Crystal record: BaSr2Co2O6 (I4/mmm)

The starting structure is that of Ba3In2O6 (I4/mmm), with In replaced by Co, and the Ba on one of its sites replaced by Sr.

Method
VASP relaxed the atoms and the lattice in PBE+U, with PBE PAW potentials (O, Co, Sr_sv, Ba_sv_GW), a 520 eV cutoff, Gaussian smearing of 0.05 eV, U = 3.32 eV on Co d and 4×4×4 k-points along the computed cell's own vectors. r2SCAN was run once at that geometry, with no U, from the same starting spins. The spins are collinear and spin–orbit coupling is left out, so no moment has an orbital part. An atom's moment is the part within a sphere round it, so the atoms' moments needn't add up to the cell's. In a test, such moments on V to Ni lay typically 0.2 to 0.4 μB from measured ordered moments. In a test, a search of spin orders like the one below ended with antiparallel spins for three in four known antiferromagnets, and with parallel ones for seven in eight ferromagnets.

Computing times, on virtual CPUs of a shared Intel Xeon server
Method | k-points | Work | Runs | Total CPU time
PBE+U (VASP) | 4×4×4 | 1 cell of 22 atoms, relaxed | 37 | 16 h
r2SCAN (VASP) | 4×4×4 | 1 cell of 22 atoms, fixed geometry | 1 | 78 min
A total includes any relaxation, mostly from another method's geometry, and further runs for band edges, spin states, other properties or references, whose cells and meshes can differ.

A machine-learned potential finds that the relaxed structure, once disturbed, distorts and gains about 23 meV per atom or more. The PBE+U formation energy is against the pure elements, each relaxed by the same method but with no U on Co. It includes the fitted corrections of Wang et al. (2021) that the Materials Project uses: −0.687 eV for each O and −1.638 eV for each Co. In a test on known compounds, such values lay typically 0.05 eV per atom from measured enthalpies, and over 0.18 in one case of ten. It doesn't show whether the crystal is stable against other compounds.

Results
Net spin moment of the 22-atom cell: PBE+U gives 0.00 μB, r2SCAN gives 0.00 μB
Formation energy: PBE+U gives −2.302 eV/atom
Volume: PBE+U gives 14.72 Å³ per atom

In PBE+U the state given has antiparallel spins that cancel, and a gap at the computed k-points. Its spins started with sizes of 4 μB on Co. The cell was doubled to hold this order. The crystal was first relaxed from a start with parallel spins, and two other patterns of signs were then tried at that geometry. The lower lay 203 meV per atom of Co below the first state, so it was relaxed in its turn and is the one given. The first had parallel spins, with a net moment of 14.85 μB for this cell. An order that wasn't tried may lie lower. The same was done from low starting moments on Co, which ended 88 meV per atom higher, with no moment on Co. The relaxation kept the symmetry of the atoms and their starting spins. Any distortions of under 0.02 Å were then averaged out.

Structure
The crystal is tetragonal (I4/mmm). Its 22-atom cell in fractional coordinates:
a, b, c = 5.606, 5.606, 10.676 Å; α, β, γ = 105.22°, 90°, 90°
O 0.5 0.3002 0.6003
O 0.5 0.6998 0.3997
O 0.75 0.6576 0.8151
O 0.25 0.6576 0.8151
O 0.25 0.3424 0.1849
O 0.75 0.3424 0.1849
O 0 0.8002 0.6003
O 0 0.1998 0.3997
O 0.25 0.1576 0.8151
O 0.75 0.1576 0.8151
O 0.75 0.8424 0.1849
O 0.25 0.8424 0.1849
Co 0.5 0.3875 0.7751
Co 0.5 0.6125 0.2249
Co 0 0.8875 0.7751
Co 0 0.1125 0.2249
Sr 0.5 0.1776 0.3552
Sr 0.5 0.8224 0.6448
Sr 0 0.6776 0.3552
Sr 0 0.3224 0.6448
Ba 0.5 0 0
Ba 0 0.5 0

Spin moments in μB, in the same order of atoms:
PBE+U: 0.29 −0.29 0.00 0.00 0.00 0.00 −0.29 0.29 0.00 0.00 0.00 0.00 2.84 −2.84 −2.84 2.84 0.01 −0.01 −0.01 0.01 0.00 0.00
r2SCAN: 0.32 −0.32 0.00 0.00 0.00 0.00 −0.32 0.32 0.00 0.00 0.00 0.00 2.73 −2.73 −2.73 2.73 0.01 −0.01 −0.01 0.01 0.00 0.00